Computed properties of Zr2MnCu (Immm)

This crystal was modelled from Zr2MnCu (P4/mmm) by rearranging the Mn and Cu atoms into a pattern of space group Immm.

Method
Structure relaxed by r2SCAN in the program VASP. Also run on that structure: r2SCAN-L (VASP). Relaxed separately: PBEsol (Quantum ESPRESSO) and the machine-learned potential MACE-MPA-0.

Computing times, on virtual CPUs of a shared Intel Xeon server
Method | k-points | One run
r2SCAN (VASP) | 5×5×5 | not given
r2SCAN (GPAW) | 5×5×5 | 43 min on 8 CPUs
PBEsol (Quantum ESPRESSO) | 5×5×5 | not given
r2SCAN-L (VASP) | 5×5×5 | not given
MACE-MPA-0 | n/a | under 1 s on 1 CPU
One run is the wall time to compute the 16-atom cell from scratch, at fixed geometry with those k-points, plus any analysis of its bands, orbitals and charges, which differs between methods.

The properties listed below are for a state with no moment on Mn. The formation energy's elemental references include antiferromagnetic fcc Mn. r2SCAN-L is an orbital-free form of r2SCAN, which takes the density's Laplacian in place of the kinetic energy density. The density of states is a broadened average over interpolated bands, and can be 20% or more from the value at the Fermi level itself.

Properties
Formation energy (eV/atom): r2SCAN gives −0.009, PBEsol gives −0.109, MACE-MPA-0 gives −0.104
Volume per atom (Å³): r2SCAN gives 16.62, PBEsol gives 16.10, MACE-MPA-0 gives 17.04
Bulk modulus (GPa): MACE-MPA-0 gives 99
Density of states within 0.4 eV of E_F (states/eV per atom): r2SCAN gives 0.78, PBEsol gives 0.88, r2SCAN-L gives 0.85

It has no band gap in r2SCAN, and the states at the Fermi level are mainly Zr d and Mn d.

Stability
At 0 K, MACE-MPA-0 finds no imaginary vibration in a supercell of 64 atoms. In r2SCAN another ordering, of space group P4/mmm, lies 27 meV/atom lower.

Structure
The crystal is orthorhombic, Immm (No. 71), with a = 6.400 Å, b = 6.447 Å, c = 12.888 Å. Its sites are Mn 2d (0, 1/2, 0), 2a (0, 0, 0), 4j (0, 1/2, 0.2488); Cu 2c (0, 0, 1/2), 2b (1/2, 0, 0), 4i (0, 0, 0.2528); Zr 16o (0.242, 0.250, 0.1251).